Relaxed structures: HfZrTiN3

In HfZrTiN3, every Zr atom was replaced by Cr, Nb, Mo or Ru. Each began in the structure of HfZrTiN3, and the atoms and the lattice relaxed within its symmetry.

HfMoTiN3 (Imm2), unstable to distortion according to a learned potential, relaxed in PBEsol (VASP):
{"group": "Imm2", "cell": {"a": 3.041, "b": 4.338, "c": 9.297}, "sites": [["Hf", "2a", 0, 0, 0.0045], ["Mo", "2a", 0, 0, 0.6733], ["N", "2b", 0, 0.5, 0.3376], ["N", "2b", 0, 0.5, 0.6709], ["N", "2b", 0, 0.5, 0.9905], ["Ti", "2a", 0, 0, 0.3233]]}

HfRuTiN3 (Imm2), held on the lattice of HfZrTiN3, relaxed in PBEsol (VASP):
{"group": "Imm2", "cell": {"a": 3.135, "b": 4.441, "c": 9.396}, "sites": [["Hf", "2a", 0, 0, 0.0041], ["N", "2b", 0, 0.5, 0.3332], ["N", "2b", 0, 0.5, 0.6642], ["N", "2b", 0, 0.5, 0.9849], ["Ru", "2a", 0, 0, 0.6925], ["Ti", "2a", 0, 0, 0.3211]]}
